Relaxed structures: Zr3N2

In Zr3N2, every Zr atom was replaced by Ti or Hf. Each began in the structure of Zr3N2, and the atoms and the lattice relaxed within its symmetry.

Ti3N2 (R-3c), relaxed in r2SCAN (VASP):
{"group": "R-3c", "cell": {"a": 5.181, "c": 14.433}, "sites": [["N", "12c", 0, 0, 0.1595], ["Ti", "18e", 0, 0.3235, 0.75]]}

Ti3N2 (R-3c), relaxed in PBEsol (VASP):
{"group": "R-3c", "cell": {"a": 5.139, "c": 14.322}, "sites": [["N", "12c", 0, 0, 0.1594], ["Ti", "18e", 0, 0.3226, 0.75]]}

Ti3N2 (R-3c), held on the lattice of Zr3N2, relaxed in r2SCAN (VASP):
{"group": "R-3c", "cell": {"a": 5.649, "c": 15.716}, "sites": [["N", "12c", 0, 0, 0.16], ["Ti", "18e", 0, 0.3149, 0.75]]}

Ti3N2 (R-3c), held on the lattice of Zr3N2, relaxed in PBEsol (VASP):
{"group": "R-3c", "cell": {"a": 5.601, "c": 15.596}, "sites": [["N", "12c", 0, 0, 0.1598], ["Ti", "18e", 0, 0.313, 0.25]]}
